NaTlFe2S4 (C2)

NaTlFe2S4 was derived from TlFeS2 (C2/m) by replacing 50% of the Tl by Na in an ordered pattern.

We optimised the atoms and lattice with plane-wave PBEsol in our DFT code, keeping the symmetry. We then ran the hybrid HSE06 (VASP) on the result.

Computing times, on virtual CPUs of a shared AMD EPYC server
Method | k-points | One run
PBEsol (our DFT code) | 5×5×5 | 65 s on 1 CPU
r2SCAN (our DFT code) | 5×5×5 | 79 s on 1 CPU
mTASK (VASP) | 5×5×5 | not given
PBE0 (VASP) | 3×3×3 | not given
HSE06 (VASP) | 3×3×3 | not given
PBEsol+DMFT (w2dynamics) | 8×6×6 | not given
One run is the wall time to compute the 8-atom cell from scratch, at fixed geometry with those k-points, plus any analysis of its bands, orbitals and charges, which differs between methods. Semilocal runs correct the energies, forces and stresses of PBE0 (VASP) for a coarse k-mesh, and a single run's time leaves them out. DMFT's k-points and times are for primitive cells, which can have fewer atoms, and one run covers its bands and all the iterations of its loop.

Spin-orbit coupling is left out of the properties listed below, though the crystal holds Tl. The formation energy's elemental references include the S8 molecule. Bulk NaTlFe2S4 was computed with one antiparallel order, which can lower its symmetry. At its relaxed geometry under PBEsol, the parallel order ends within 15 meV per magnetic atom, so the true order is left open.

The crystal is monoclinic (C2). Its primitive cell in extended XYZ format, in Å:
8
Lattice="5.9533 -1.9785 0.3312 6.4217 3.0833 -0.0659 -3.1598 -0.7392 5.3791" pbc="T T T"
S 1.663 -0.096 0.468
S 7.532 0.454 5.132
S 3.503 -0.381 3.86
S 5.741 0.753 1.824
Fe 6.031 -0.708 0.254
Fe 3.155 1.077 5.407
Na 0.273 0.075 3.443
Tl 8.963 0.287 2.19

At 0 K, PBEsol finds no imaginary vibration at the zone centre, though r2SCAN in our DFT code finds a vibration that is very soft or unstable.

Property | Method and value
Band gap (eV) | PBEsol gives 0.11, HSE06 gives 1.95
Formation energy (eV/atom) | PBEsol gives −0.587
Volume per atom (Å³) | PBEsol gives 21.00
Bulk modulus (GPa) | PBEsol gives 29

r2SCAN in our DFT code disagrees on the volume per atom, giving 23.70 Å³. PBE0 typically makes a semiconductor's gap 0.5 eV too wide. The hybrid PBE0 in the program VASP disagrees on the band gap, giving 2.62 eV. The hybrid HSE06 in our DFT code has no result, as it relaxes the parent to another structure. The hybrid PBE0 in our DFT code has no result, as it relaxes the parent to another structure. Dynamical mean-field theory (PBEsol+DMFT in w2dynamics; U = 7.2 eV and J = 0.82 eV on Fe d; a static U of 3 eV on S p) describes the paramagnet at 600 K. Such results depend on U and J, and some true Mott insulators stay metals. The paramagnet is a bad metal, in which d electrons of Fe scatter too strongly to form quasiparticles, so it has no mass enhancement. It has unscreened d moments of up to 3.1 μB.